Orthorhombic Mg9Tb11Ni4 from first principles

The starting structure is that of Dy11Ni4In9 (Cmmm), with Dy replaced by Tb, and In replaced by Mg.

Method
VASP relaxed the atoms and the lattice in PBE, with PBE PAW potentials (Mg, Ni_pv, Tb_3), a 520 eV cutoff, Gaussian smearing of 0.1 eV and 2×2×7 k-points along the computed cell's own vectors. The spins are collinear and spin–orbit coupling is left out, so no moment has an orbital part. An atom's moment is the part within a sphere round it, so the atoms' moments needn't add up to the cell's.

Computing times, on virtual CPUs of a shared Intel Xeon server
Method | k-points | Work | Runs | Total CPU time
PBE (VASP) | 2×2×7 | 1 cell of 24 atoms, relaxed | 5 | 5.8 h
A total includes any relaxation, mostly from another method's geometry, and further runs for band edges, spin states, other properties or references, whose cells and meshes can differ.

The 4f electrons of Tb are frozen in the core, as in Tb³⁺, so no computed moment includes theirs. By Hund's rules the free ion has 9 μB, from spin and orbit together, and a crystal's field can lower that. The PBE formation energy is against the pure elements, each relaxed by the same method, and has no fitted corrections. In a test on known compounds, such values lay typically 0.05 eV per atom from measured enthalpies, and over 0.18 in one case of ten. It doesn't show whether the crystal is stable against other compounds.

Results
Property | Method and value
Net spin moment of the 24-atom cell, without the 4f electrons of Tb | PBE gives 0.00 μB
Formation energy | PBE gives −0.220 eV/atom
Volume | PBE gives 24.44 Å³ per atom

In PBE the state given has no atom with a moment of 0.1 μB or more, and no gap or one of under 0.1 eV. Its spins started with sizes of 1.5 μB on Ni. The crystal was first relaxed from a start with parallel spins, and two other patterns of signs were then tried at that geometry. Both ended with much the same moments as the first. An order that wasn't tried may lie lower. The relaxation kept the symmetry of the atoms and their starting spins. Any distortions of under 0.02 Å were then averaged out.

Structure
The crystal is orthorhombic (Cmmm). Its 24-atom cell in fractional coordinates:
a, b, c = 13.238, 13.238, 3.638 Å; α, β, γ = 90°, 90°, 113.09°
Mg 0.365 0.8452 0.5
Mg 0.635 0.1548 0.5
Mg 0.8452 0.365 0.5
Mg 0.1548 0.635 0.5
Mg 0.2201 0.0798 0.5
Mg 0.7799 0.9202 0.5
Mg 0.0798 0.2201 0.5
Mg 0.9202 0.7799 0.5
Mg 0.5 0.5 0.5
Ni 0.4513 0.2524 0.5
Ni 0.5487 0.7476 0.5
Ni 0.2524 0.4513 0.5
Ni 0.7476 0.5487 0.5
Tb 0.418 0.0843 0
Tb 0.582 0.9157 0
Tb 0.0843 0.418 0
Tb 0.9157 0.582 0
Tb 0.1558 0.8442 0
Tb 0.8442 0.1558 0
Tb 0.3737 0.6263 0
Tb 0.6263 0.3737 0
Tb 0.3142 0.3142 0
Tb 0.6858 0.6858 0
Tb 0 0 0

Spin moments in μB, without the 4f electrons of Tb, in the same order of atoms:
PBE: 0.00 0.00 0.00 0.00 0.00 0.00 0.00 0.00 0.00 0.00 0.00 0.00 0.00 0.00 0.00 0.00 0.00 0.00 0.00 0.00 0.00 0.00 0.00 0.00